Relaxed structures: PdGaO2

In PdGaO2, every Ga atom was replaced by Al, In or Au. Each began in the structure of PdGaO2, and the atoms and the lattice relaxed within its symmetry.

PdGaO2 (R-3m), relaxed in LDA (VASP):
{"group": "R-3m", "cell": {"a": 2.896, "c": 18.024}, "sites": [["Ga", "3b", 0, 0, 0.5], ["O", "6c", 0, 0, 0.1103], ["Pd", "3a", 0, 0, 0]]}

PdGaO2 (R-3m), relaxed in r2SCAN+rVV10 (our DFT code):
{"group": "R-3m", "cell": {"a": 2.915, "c": 18.195}, "sites": [["Ga", "3b", 0, 0, 0.5], ["O", "6c", 0, 0, 0.1109], ["Pd", "3a", 0, 0, 0]]}

PdGaO2 (R-3m), relaxed in mBEEF (VASP):
{"group": "R-3m", "cell": {"a": 2.957, "c": 18.089}, "sites": [["Ga", "3b", 0, 0, 0.5], ["O", "6c", 0, 0, 0.1111], ["Pd", "3a", 0, 0, 0]]}

PdGaO2 (R-3m), relaxed in HSE06 (our DFT code):
{"group": "R-3m", "cell": {"a": 2.937, "c": 18.076}, "sites": [["Ga", "3b", 0, 0, 0.5], ["O", "6c", 0, 0, 0.1108], ["Pd", "3a", 0, 0, 0]]}

PdGaO2 (R-3m), relaxed in HSE12 (our DFT code):
{"group": "R-3m", "cell": {"a": 2.93, "c": 18.024}, "sites": [["Ga", "3b", 0, 0, 0.5], ["O", "6c", 0, 0, 0.1108], ["Pd", "3a", 0, 0, 0]]}

PdAlO2 (R-3m), relaxed in PBEsol (our DFT code):
{"group": "R-3m", "cell": {"a": 2.829, "c": 17.849}, "sites": [["Al", "3b", 0, 0, 0.5], ["O", "6c", 0, 0, 0.1127], ["Pd", "3a", 0, 0, 0]]}

PdAlO2 (R-3m), relaxed in LDA (VASP):
{"group": "R-3m", "cell": {"a": 2.803, "c": 17.718}, "sites": [["Al", "3b", 0, 0, 0.5], ["O", "6c", 0, 0, 0.1125], ["Pd", "3a", 0, 0, 0]]}

PdAlO2 (R-3m), relaxed in r2SCAN+rVV10 (our DFT code):
{"group": "R-3m", "cell": {"a": 2.82, "c": 17.897}, "sites": [["Al", "3b", 0, 0, 0.5], ["O", "6c", 0, 0, 0.113], ["Pd", "3a", 0, 0, 0]]}

PdAlO2 (R-3m), relaxed in mBEEF (VASP):
{"group": "R-3m", "cell": {"a": 2.832, "c": 17.841}, "sites": [["Al", "3b", 0, 0, 0.5], ["O", "6c", 0, 0, 0.1131], ["Pd", "3a", 0, 0, 0]]}

PdAlO2 (R-3m), relaxed in HSE06 (our DFT code):
{"group": "R-3m", "cell": {"a": 2.833, "c": 17.791}, "sites": [["Al", "3b", 0, 0, 0.5], ["O", "6c", 0, 0, 0.1128], ["Pd", "3a", 0, 0, 0]]}

PdAlO2 (R-3m), relaxed in HSE12 (our DFT code):
{"group": "R-3m", "cell": {"a": 2.827, "c": 17.747}, "sites": [["Al", "3b", 0, 0, 0.5], ["O", "6c", 0, 0, 0.1127], ["Pd", "3a", 0, 0, 0]]}

PdInO2 (R-3m), relaxed in PBEsol (our DFT code):
{"group": "R-3m", "cell": {"a": 3.212, "c": 18.605}, "sites": [["In", "3b", 0, 0, 0.5], ["O", "6c", 0, 0, 0.1074], ["Pd", "3a", 0, 0, 0]]}

PdInO2 (R-3m), relaxed in LDA (VASP):
{"group": "R-3m", "cell": {"a": 3.177, "c": 18.493}, "sites": [["In", "3b", 0, 0, 0.5], ["O", "6c", 0, 0, 0.1071], ["Pd", "3a", 0, 0, 0]]}

PdInO2 (R-3m), relaxed in HSE06 (our DFT code):
{"group": "R-3m", "cell": {"a": 3.232, "c": 18.499}, "sites": [["In", "3b", 0, 0, 0.5], ["O", "6c", 0, 0, 0.1081], ["Pd", "3a", 0, 0, 0]]}

PdInO2 (R-3m), relaxed in HSE12 (our DFT code):
{"group": "R-3m", "cell": {"a": 3.224, "c": 18.446}, "sites": [["In", "3b", 0, 0, 0.5], ["O", "6c", 0, 0, 0.1082], ["Pd", "3a", 0, 0, 0]]}

PdAuO2 (R-3m), unstable to distortion according to a learned potential, relaxed in r2SCAN (our DFT code):
{"group": "R-3m", "cell": {"a": 3.336, "c": 17.875}, "sites": [["Au", "3b", 0, 0, 0.5], ["O", "6c", 0, 0, 0.1101], ["Pd", "3a", 0, 0, 0]]}

PdAuO2 (R-3m), unstable to distortion according to a learned potential, relaxed in PBEsol (our DFT code):
{"group": "R-3m", "cell": {"a": 3.316, "c": 17.786}, "sites": [["Au", "3b", 0, 0, 0.5], ["O", "6c", 0, 0, 0.1098], ["Pd", "3a", 0, 0, 0]]}

PdAuO2 (R-3m), unstable to distortion according to a learned potential, relaxed in LDA (VASP):
{"group": "R-3m", "cell": {"a": 3.28, "c": 17.68}, "sites": [["Au", "3b", 0, 0, 0.5], ["O", "6c", 0, 0, 0.1095], ["Pd", "3a", 0, 0, 0]]}

PdAuO2 (R-3m), unstable to distortion according to a learned potential, relaxed in HSE06 (our DFT code):
{"group": "R-3m", "cell": {"a": 3.357, "c": 17.599}, "sites": [["Au", "3b", 0, 0, 0.5], ["O", "6c", 0, 0, 0.1118], ["Pd", "3a", 0, 0, 0]]}

PdAuO2 (R-3m), unstable to distortion according to a learned potential, relaxed in HSE12 (our DFT code):
{"group": "R-3m", "cell": {"a": 3.354, "c": 17.522}, "sites": [["Au", "3b", 0, 0, 0.5], ["O", "6c", 0, 0, 0.1122], ["Pd", "3a", 0, 0, 0]]}

PdAuO2 (R-3m), held on the lattice of PdGaO2, relaxed in r2SCAN (our DFT code):
{"group": "R-3m", "cell": {"a": 2.928, "c": 18.224}, "sites": [["Au", "3b", 0, 0, 0.5], ["O", "6c", 0, 0, 0.101], ["Pd", "3a", 0, 0, 0]]}

PdAuO2 (R-3m), held on the lattice of PdGaO2, relaxed in PBEsol (our DFT code):
{"group": "R-3m", "cell": {"a": 2.925, "c": 18.157}, "sites": [["Au", "3b", 0, 0, 0.5], ["O", "6c", 0, 0, 0.101], ["Pd", "3a", 0, 0, 0]]}

PdAuO2 (R-3m), held on the lattice of PdGaO2, relaxed in LDA (VASP):
{"group": "R-3m", "cell": {"a": 2.896, "c": 18.024}, "sites": [["Au", "3b", 0, 0, 0.5], ["O", "6c", 0, 0, 0.1006], ["Pd", "3a", 0, 0, 0]]}

PdAuO2 (R-3m), held on the lattice of PdGaO2, relaxed in HSE06 (our DFT code):
{"group": "R-3m", "cell": {"a": 2.937, "c": 18.076}, "sites": [["Au", "3b", 0, 0, 0.5], ["O", "6c", 0, 0, 0.1019], ["Pd", "3a", 0, 0, 0]]}

PdAuO2 (R-3m), held on the lattice of PdGaO2, relaxed in HSE12 (our DFT code):
{"group": "R-3m", "cell": {"a": 2.93, "c": 18.024}, "sites": [["Au", "3b", 0, 0, 0.5], ["O", "6c", 0, 0, 0.1022], ["Pd", "3a", 0, 0, 0]]}
